Monoclinic Y6CSb2S3 from first principles

Y6CSb2S3 was derived from Y6CP2S3 (C2/m) by replacing P by Sb.

Method
VASP relaxed the cell in r2SCAN, with PBE PAW potentials (C, S, Y_sv, Sb), a 520 eV cutoff, Gaussian smearing of 0.1 eV. A copy was also relaxed with PBEsol (VASP) and the machine-learned potential MACE-MPA-0.

Computing times, on virtual CPUs of a shared Intel Xeon server
Method | k-points | One run
r2SCAN (VASP) | 9×5×9 | 4.6 min on 16 CPUs
PBEsol (VASP) | 9×5×9 | 4 min on 8 CPUs
MACE-MPA-0 | n/a | under 1 s on 1 CPU
One run is the wall time to compute the 12-atom cell from scratch, at fixed geometry with those k-points, plus any analysis of its bands, orbitals and charges, which differs between methods.

The formation energy's elemental references include diamond-cubic C and the S8 molecule. The density of states is a broadened average over interpolated bands, and can be 20% or more from the value at the Fermi level itself.

Properties
Property | Method and value
Formation energy (eV/atom) | r2SCAN gives −1.675, PBEsol gives −1.481, MACE-MPA-0 gives −1.420
Volume per atom (Å³) | r2SCAN gives 24.21, PBEsol gives 23.18, MACE-MPA-0 gives 24.26
Bulk modulus (GPa) | MACE-MPA-0 gives 59
Density of states within 0.4 eV of E_F (states/eV per atom) | r2SCAN gives 0.29, PBEsol gives 0.31

It has no band gap in r2SCAN, and the states at the Fermi level are mainly Y d.

Stability
At 0 K, MACE-MPA-0 finds no imaginary vibration in a supercell of 24 atoms.

Structure
{"space_group": "C2/m (No. 12)", "abc_angstrom": [18.285, 3.984, 8.112], "angles": [90, 100.45, 90], "sites": [["C", "2a", 0, 0, 0], ["Sb", "4i", 0.6742, 0, 0.3174], ["S", "2c", 0, 0, 0.5], ["S", "4i", 0.3493, 0, 0.1857], ["Y", "4i", 0.1345, 0, 0.0399], ["Y", "4i", 0.1529, 0, 0.5798], ["Y", "4i", 0.5037, 0, 0.2181]]}